Relaxed structures: Ga3Bi

In Ga3Bi, one Bi atom in 8 was replaced by In or Sb. All runs used one cell of 32 atoms, in which the atoms and the lattice relaxed.

Ga3Bi (P4mm), relaxed in r2SCAN:
{"group": "P4mm", "cell": {"a": 4.002, "c": 5.641}, "sites": [["Bi", "1b", 0.5, 0.5, 0.2561], ["Ga", "1a", 0, 0, 0.9739], ["Ga", "2c", 0, 0.5, 0.6484]]}

Ga3Bi (P4mm), relaxed in PBEsol:
{"group": "P4mm", "cell": {"a": 4.005, "c": 5.435}, "sites": [["Bi", "1b", 0.5, 0.5, 0.2185], ["Ga", "1a", 0, 0, 0.0072], ["Ga", "2c", 0, 0.5, 0.6506]]}

Ga3Bi (P4mm), relaxed in HISS:
{"group": "P4mm", "cell": {"a": 4.031, "c": 5.5}, "sites": [["Bi", "1b", 0.5, 0.5, 0.2365], ["Ga", "1a", 0, 0, 0.9962], ["Ga", "2c", 0, 0.5, 0.6471]]}

Ga3Bi (P4mm), relaxed in HSE06:
{"group": "P4mm", "cell": {"a": 4.053, "c": 5.492}, "sites": [["Bi", "1b", 0.5, 0.5, 0.2217], ["Ga", "1a", 0, 0, 0.0094], ["Ga", "2c", 0, 0.5, 0.6478]]}

In substituting for Bi in Ga3Bi (P4mm), 1 in 8, relaxed in r2SCAN:
{"group": "I4mm", "cell": {"a": 11.062, "c": 11.9}, "sites": [["Bi", "2a", 0, 0, 0.114], ["Bi", "4b", 0, 0.5, 0.1552], ["Bi", "8c", 0.2423, 0.2423, 0.6346], ["Ga", "8c", 0.1218, 0.1218, 0.8173], ["Ga", "8c", 0.1239, 0.1239, 0.3085], ["Ga", "8d", 0, 0.2312, 0.4794], ["Ga", "8d", 0, 0.242, 0.9818], ["Ga", "16e", 0.1271, 0.3707, 0.3355], ["In", "2a", 0, 0, 0.6121]]}

In substituting for Bi in Ga3Bi (P4mm), 1 in 8, relaxed in PBEsol (doubtful: it relaxed to a cell whose proportions differ from the given one's by over 8%):
{"group": "I4mm", "cell": {"a": 11.373, "c": 10.703}, "sites": [["Bi", "2a", 0, 0, 0.1112], ["Bi", "4b", 0, 0.5, 0.1067], ["Bi", "8c", 0.2488, 0.2488, 0.1057], ["Ga", "8c", 0.1229, 0.1229, 0.8155], ["Ga", "8c", 0.1256, 0.1256, 0.3306], ["Ga", "8d", 0, 0.2475, 0.516], ["Ga", "8d", 0, 0.2478, 0.9994], ["Ga", "16e", 0.1229, 0.3735, 0.3276], ["In", "2a", 0, 0, 0.5929]]}

In substituting for Bi in Ga3Bi (P4mm), 1 in 8, relaxed in HISS:
{"group": "I4mm", "cell": {"a": 11.057, "c": 11.89}, "sites": [["Bi", "2a", 0, 0, 0.1095], ["Bi", "4b", 0, 0.5, 0.1588], ["Bi", "8c", 0.2443, 0.2443, 0.6353], ["Ga", "8c", 0.1215, 0.1215, 0.8146], ["Ga", "8c", 0.1231, 0.1231, 0.3062], ["Ga", "8d", 0, 0.2304, 0.4812], ["Ga", "8d", 0, 0.2414, 0.9833], ["Ga", "16e", 0.1278, 0.3696, 0.336], ["In", "2a", 0, 0, 0.6097]]}

Sb substituting for Bi in Ga3Bi (P4mm), 1 in 8, relaxed in r2SCAN:
{"group": "I4mm", "cell": {"a": 11.306, "c": 11.269}, "sites": [["Bi", "2a", 0, 0, 0.1186], ["Bi", "4b", 0, 0.5, 0.1367], ["Bi", "8c", 0.247, 0.247, 0.1271], ["Ga", "8c", 0.1237, 0.1237, 0.3216], ["Ga", "8c", 0.1253, 0.1253, 0.8152], ["Ga", "8d", 0, 0.2395, 0.4922], ["Ga", "8d", 0, 0.2444, 0.9814], ["Ga", "16e", 0.124, 0.3727, 0.3291], ["Sb", "2a", 0, 0, 0.6318]]}

Sb substituting for Bi in Ga3Bi (P4mm), 1 in 8, relaxed in PBEsol:
{"group": "I4mm", "cell": {"a": 11.31, "c": 10.839}, "sites": [["Bi", "2a", 0, 0, 0.1116], ["Bi", "4b", 0, 0.5, 0.1032], ["Bi", "8c", 0.2477, 0.2477, 0.1083], ["Ga", "8c", 0.1251, 0.1251, 0.3282], ["Ga", "8c", 0.1265, 0.1265, 0.82], ["Ga", "8d", 0, 0.2414, 0.512], ["Ga", "8d", 0, 0.2483, 0.9983], ["Ga", "16e", 0.1221, 0.374, 0.3251], ["Sb", "2a", 0, 0, 0.6218]]}

Sb substituting for Bi in Ga3Bi (P4mm), 1 in 8, relaxed in HISS:
{"group": "I4mm", "cell": {"a": 11.387, "c": 10.957}, "sites": [["Bi", "2a", 0, 0, 0.1165], ["Bi", "4b", 0, 0.5, 0.1134], ["Bi", "8c", 0.2478, 0.2478, 0.1163], ["Ga", "8c", 0.1245, 0.1245, 0.3251], ["Ga", "8c", 0.1268, 0.1268, 0.8193], ["Ga", "8d", 0, 0.2415, 0.5071], ["Ga", "8d", 0, 0.2499, 0.993], ["Ga", "16e", 0.1219, 0.3738, 0.3237], ["Sb", "2a", 0, 0, 0.631]]}

Sb substituting for Bi in Ga3Bi (P4mm), 1 in 8, relaxed in HSE06:
{"group": "I4mm", "cell": {"a": 11.452, "c": 10.941}, "sites": [["Bi", "2a", 0, 0, 0.1149], ["Bi", "4b", 0, 0.5, 0.1027], ["Bi", "8c", 0.2479, 0.2479, 0.1095], ["Ga", "8c", 0.1254, 0.1254, 0.3275], ["Ga", "8c", 0.1271, 0.1271, 0.8196], ["Ga", "8d", 0, 0.241, 0.5138], ["Ga", "8d", 0, 0.2488, 0.9992], ["Ga", "16e", 0.1217, 0.3745, 0.3228], ["Sb", "2a", 0, 0, 0.6263]]}
